Relaxed structures: In3GaN4

Biaxial strain was applied to In3GaN4 in the (10-10) plane. Positive strain is tensile. The atoms and the rest of the lattice relaxed, so that the only stress is the imposed one.

In3GaN4 (P3m1), +1.2% biaxial strain in the (10-10) plane, relaxed in PBE (Quantum ESPRESSO):
{"group": "Cm", "cell": {"a": 5.992, "b": 3.535, "c": 11.515, "beta": 90.03}, "sites": [["Ga", "2a", 0.4995, 0.5, 0.7539], ["In", "2a", 0.0012, 0, 0.251], ["In", "2a", 0.1654, 0.5, 0.9917], ["In", "2a", 0.1659, 0.5, 0.5104], ["N", "2a", 0.0021, 0, 0.9246], ["N", "2a", 0.0026, 0, 0.4418], ["N", "2a", 0.1644, 0.5, 0.1825], ["N", "2a", 0.1655, 0.5, 0.7033]]}

In3GaN4 (P3m1), +2.4% biaxial strain in the (10-10) plane, relaxed in PBE (Quantum ESPRESSO):
{"group": "Cm", "cell": {"a": 5.938, "b": 3.577, "c": 11.651, "beta": 90.07}, "sites": [["Ga", "2a", 0.499, 0.5, 0.7544], ["In", "2a", 0.0023, 0, 0.2513], ["In", "2a", 0.1642, 0.5, 0.9921], ["In", "2a", 0.1654, 0.5, 0.5107], ["N", "2a", 0.0041, 0, 0.9243], ["N", "2a", 0.0051, 0, 0.4414], ["N", "2a", 0.1622, 0.5, 0.1822], ["N", "2a", 0.1644, 0.5, 0.7029]]}

In3GaN4 (P3m1), +3.6% biaxial strain in the (10-10) plane, relaxed in PBE (Quantum ESPRESSO):
{"group": "Cm", "cell": {"a": 5.886, "b": 3.619, "c": 11.788, "beta": 90.13}, "sites": [["Ga", "2a", 0.4984, 0.5, 0.7549], ["In", "2a", 0.0031, 0, 0.2515], ["In", "2a", 0.1631, 0.5, 0.9924], ["In", "2a", 0.1651, 0.5, 0.5109], ["N", "2a", 0.006, 0, 0.924], ["N", "2a", 0.0078, 0, 0.441], ["N", "2a", 0.1598, 0.5, 0.1819], ["N", "2a", 0.1634, 0.5, 0.7026]]}

In3GaN4 (P3m1), +3.6% biaxial strain in the (10-10) plane, other dimensions held, relaxed in PBE (Quantum ESPRESSO):
{"group": "Cm", "cell": {"a": 6.051, "b": 3.619, "c": 11.788, "beta": 90.0}, "sites": [["Ga", "2a", 0.4985, 0.5, 0.7549], ["In", "2a", 0.0016, 0, 0.2508], ["In", "2a", 0.1644, 0.5, 0.9917], ["In", "2a", 0.1661, 0.5, 0.51], ["N", "2a", 0.0028, 0, 0.9248], ["N", "2a", 0.0044, 0, 0.4416], ["N", "2a", 0.1632, 0.5, 0.1825], ["N", "2a", 0.1656, 0.5, 0.7029]]}
